Relaxed structures: InGaZnO4

In InGaZnO4, one Zn atom in 7 was replaced by Mg, Al or Cd. All runs used one cell of 49 atoms, in which the atoms and the lattice relaxed.

Mg substituting for Zn in InGaZnO4 (R3m), 1 in 7, relaxed in PBE:
{"group": "R3", "cell": {"a": 8.888, "c": 26.043}, "sites": [["Ga", "3a", 0, 0, 0.2129], ["Ga", "9b", 0.0478, 0.2395, 0.8794], ["Ga", "9b", 0.1428, 0.7138, 0.213], ["In", "3a", 0, 0, 0.9971], ["In", "9b", 0.0475, 0.2371, 0.6641], ["In", "9b", 0.1429, 0.7146, 0.9966], ["Mg", "3a", 0, 0, 0.7842], ["O", "3a", 0, 0, 0.1365], ["O", "3a", 0, 0, 0.2888], ["O", "3a", 0, 0, 0.7064], ["O", "3a", 0, 0, 0.8752], ["O", "9b", 0.0465, 0.2364, 0.9551], ["O", "9b", 0.047, 0.2373, 0.5457], ["O", "9b", 0.0472, 0.2377, 0.3712], ["O", "9b", 0.048, 0.2401, 0.8028], ["O", "9b", 0.1419, 0.713, 0.1364], ["O", "9b", 0.1425, 0.7137, 0.8792], ["O", "9b", 0.1426, 0.7137, 0.7047], ["O", "9b", 0.1432, 0.7141, 0.289], ["Zn", "9b", 0.0459, 0.2372, 0.4478], ["Zn", "9b", 0.1433, 0.7143, 0.7813]]}

Al substituting for Zn in InGaZnO4 (R3m), 1 in 7, relaxed in PBE:
{"group": "R3", "cell": {"a": 8.889, "c": 26.063}, "sites": [["Al", "3a", 0, 0, 0.7823], ["Ga", "3a", 0, 0, 0.2126], ["Ga", "9b", 0.0471, 0.2366, 0.881], ["Ga", "9b", 0.1427, 0.7141, 0.2128], ["In", "3a", 0, 0, 0.9988], ["In", "9b", 0.0476, 0.2385, 0.6648], ["In", "9b", 0.1425, 0.7138, 0.9974], ["O", "3a", 0, 0, 0.136], ["O", "3a", 0, 0, 0.2881], ["O", "3a", 0, 0, 0.7115], ["O", "3a", 0, 0, 0.877], ["O", "9b", 0.043, 0.217, 0.8004], ["O", "9b", 0.0479, 0.237, 0.9561], ["O", "9b", 0.048, 0.2383, 0.3716], ["O", "9b", 0.0482, 0.2415, 0.5435], ["O", "9b", 0.1421, 0.7152, 0.7053], ["O", "9b", 0.1434, 0.7177, 0.877], ["O", "9b", 0.1449, 0.7171, 0.1362], ["O", "9b", 0.146, 0.7136, 0.2889], ["Zn", "9b", 0.0503, 0.2388, 0.4481], ["Zn", "9b", 0.1418, 0.7145, 0.7817]]}

Cd substituting for Zn in InGaZnO4 (R3m), 1 in 7, relaxed in PBE:
{"group": "R3", "cell": {"a": 8.906, "c": 26.283}, "sites": [["Cd", "3a", 0, 0, 0.2189], ["Ga", "3a", 0, 0, 0.7867], ["Ga", "9b", 0.0471, 0.8092, 0.4535], ["Ga", "9b", 0.1404, 0.4249, 0.7867], ["In", "3a", 0, 0, 0.0023], ["In", "9b", 0.0471, 0.8094, 0.6698], ["In", "9b", 0.1419, 0.427, 0.0052], ["O", "3a", 0, 0, 0.1237], ["O", "3a", 0, 0, 0.3008], ["O", "3a", 0, 0, 0.7107], ["O", "3a", 0, 0, 0.863], ["O", "9b", 0.043, 0.8068, 0.5298], ["O", "9b", 0.0451, 0.809, 0.7867], ["O", "9b", 0.0478, 0.8093, 0.9621], ["O", "9b", 0.0482, 0.807, 0.3779], ["O", "9b", 0.1256, 0.4071, 0.8616], ["O", "9b", 0.1412, 0.4281, 0.2956], ["O", "9b", 0.1442, 0.4308, 0.1191], ["O", "9b", 0.1455, 0.4305, 0.7115], ["Zn", "9b", 0.0434, 0.8097, 0.8858], ["Zn", "9b", 0.1427, 0.4338, 0.2195]]}
